Relaxed structures: Ru2Ni2Cu

Biaxial strain was applied to Ru2Ni2Cu in the (100) plane. Positive strain is tensile. Indices refer to the conventional cell of the ordered crystal (C2/m). The atoms and the rest of the lattice relaxed, so that the only stress is the imposed one.

Ru2Ni2Cu (C2/m), -0.8% biaxial strain in the (100) plane, relaxed in PBEsol (VASP):
{"group": "C2/m", "cell": {"a": 8.565, "b": 2.561, "c": 6.196, "beta": 119.79}, "sites": [["Cu", "2b", 0, 0.5, 0], ["Ni", "4i", 0.2038, 0.5, 0.8089], ["Ru", "4i", 0.1009, 0, 0.4093]]}

Ru2Ni2Cu (C2/m), -1.6% biaxial strain in the (100) plane, relaxed in PBEsol (VASP):
{"group": "C2/m", "cell": {"a": 8.565, "b": 2.54, "c": 6.147, "beta": 118.96}, "sites": [["Cu", "2b", 0, 0.5, 0], ["Ni", "4i", 0.2027, 0.5, 0.8088], ["Ru", "4i", 0.1014, 0, 0.409]]}

Ru2Ni2Cu (C2/m), -2.4% biaxial strain in the (100) plane, relaxed in PBEsol (VASP):
{"group": "C2/m", "cell": {"a": 8.569, "b": 2.519, "c": 6.097, "beta": 118.13}, "sites": [["Cu", "2b", 0, 0.5, 0], ["Ni", "4i", 0.2016, 0.5, 0.8088], ["Ru", "4i", 0.1021, 0, 0.4088]]}

Ru2Ni2Cu (C2/m), -2.4% biaxial strain in the (100) plane, other dimensions held, relaxed in PBEsol (VASP):
{"group": "C2/m", "cell": {"a": 8.516, "b": 2.519, "c": 6.097, "beta": 120.02}, "sites": [["Cu", "2b", 0, 0.5, 0], ["Ni", "4i", 0.2048, 0.5, 0.8104], ["Ru", "4i", 0.1002, 0, 0.4079]]}
